Relaxed structures: In2AlPAs2

Films of In2AlPAs2 with (10-10) faces were cut to different thicknesses. Each has the bulk's composition, and bare surfaces. Indices refer to the conventional cell of the ordered crystal (P-3m1). The in-plane lattice was held at the bulk's, and all atoms relaxed.

In2AlPAs2 (P-3m1), relaxed in PBEsol:
{"group": "P-3m1", "cell": {"a": 3.854, "c": 9.49}, "sites": [["Al", "1a", 0, 0, 0], ["As", "2d", "1/3", "2/3", 0.852], ["In", "2d", "1/3", "2/3", 0.3368], ["P", "1b", 0, 0, 0.5]]}

The (10-10) surface of In2AlPAs2 (P-3m1), 6.7 Å film, relaxed in r2SCAN:
12
Lattice="3.8697 0 0 0 9.5497 0 0 0 18.5628" pbc="T T F"
In 0 3.239 5.829
As 0 8.107 6.84
P 1.935 4.331 7.653
As 0 1.012 7.884
Al 1.935 8.954 8.198
In 0 5.922 8.419
In 1.935 3.628 10.144
Al 0 0.596 10.365
As 1.935 8.538 10.678
P 0 5.219 10.91
As 1.935 1.443 11.723
In 1.935 6.311 12.734

The (10-10) surface of In2AlPAs2 (P-3m1), 6.7 Å film, relaxed in PBEsol:
12
Lattice="3.8539 0 0 0 9.4901 0 0 0 18.5628" pbc="T T F"
In 0 3.238 5.839
As 0 8.066 6.812
P 1.927 4.228 7.682
As 0 1.055 7.871
Al 1.927 8.882 8.215
In 0 5.876 8.379
In 1.927 3.614 10.184
Al 0 0.608 10.348
As 1.927 8.436 10.692
P 0 5.262 10.881
As 1.927 1.424 11.751
In 1.927 6.252 12.723

The (10-10) surface of In2AlPAs2 (P-3m1), 10.0 Å film, relaxed in r2SCAN:
18
Lattice="3.8697 0 0 0 9.5497 0 0 0 21.9005" pbc="T T F"
In 0 3.107 6.105
As 0 8.375 6.709
P 1.935 4.685 7.514
Al 1.935 8.945 8.165
As 0 0.974 8.271
In 0 6.224 8.539
In 1.935 3.494 9.732
As 1.935 7.97 10.39
Al 0 0 10.95
P 0 4.775 10.95
As 1.935 1.58 11.51
In 1.935 6.056 12.169
In 0 3.325 13.361
As 0 8.576 13.629
Al 1.935 0.605 13.736
P 1.935 4.864 14.386
As 0 1.174 15.191
In 0 6.443 15.795

The (10-10) surface of In2AlPAs2 (P-3m1), 10.0 Å film, relaxed in PBEsol:
18
Lattice="3.8539 0 0 0 9.4901 0 0 0 21.9005" pbc="T T F"
In 0 3.187 6.288
As 0 8.494 6.748
P 1.927 4.851 7.475
Al 1.927 8.995 8.221
As 0 1.115 8.437
In 0 6.328 8.623
In 1.927 3.516 9.633
As 1.927 7.883 10.398
Al 0 0 10.95
P 0 4.745 10.95
As 1.927 1.607 11.503
In 1.927 5.974 12.267
In 0 3.162 13.277
As 0 8.375 13.463
Al 1.927 0.495 13.679
P 1.927 4.639 14.425
As 0 0.996 15.153
In 0 6.303 15.613

The (10-10) surface of In2AlPAs2 (P-3m1), 13.4 Å film, relaxed in r2SCAN:
24
Lattice="3.8697 0 0 0 9.5497 0 0 0 25.2381" pbc="T T F"
In 0 3.497 5.843
As 0 8.424 6.413
P 1.935 4.788 7.524
As 0 1.125 7.774
Al 1.935 9.059 7.836
In 0 6.38 8.442
In 1.935 3.676 9.79
As 1.935 8.121 10.082
Al 0 0.28 10.249
P 0 5.059 10.938
As 1.935 1.601 11.394
In 1.935 6.398 12.311
In 0 3.152 12.927
As 0 7.949 13.844
P 1.935 4.491 14.3
Al 1.935 9.27 14.989
As 0 1.429 15.156
In 0 5.874 15.449
In 1.935 3.17 16.796
Al 0 0.491 17.402
As 1.935 8.425 17.464
P 0 4.761 17.714
As 1.935 1.126 18.825
In 1.935 6.053 19.395

The (10-10) surface of In2AlPAs2 (P-3m1), 13.4 Å film, relaxed in PBEsol:
24
Lattice="3.8539 0 0 0 9.4901 0 0 0 25.2381" pbc="T T F"
In 0 3.467 5.911
As 0 8.404 6.45
P 1.927 4.771 7.53
As 0 1.163 7.837
Al 1.927 9.015 7.902
In 0 6.363 8.459
In 1.927 3.609 9.78
As 1.927 8.062 10.148
Al 0 0.277 10.296
P 0 5.037 10.895
As 1.927 1.573 11.463
In 1.927 6.308 12.326
In 0 3.182 12.912
As 0 7.917 13.776
P 1.927 4.453 14.343
Al 1.927 9.213 14.942
As 0 1.428 15.09
In 0 5.881 15.458
In 1.927 3.127 16.78
Al 0 0.475 17.336
As 1.927 8.327 17.401
P 0 4.719 17.708
As 1.927 1.087 18.788
In 1.927 6.023 19.328
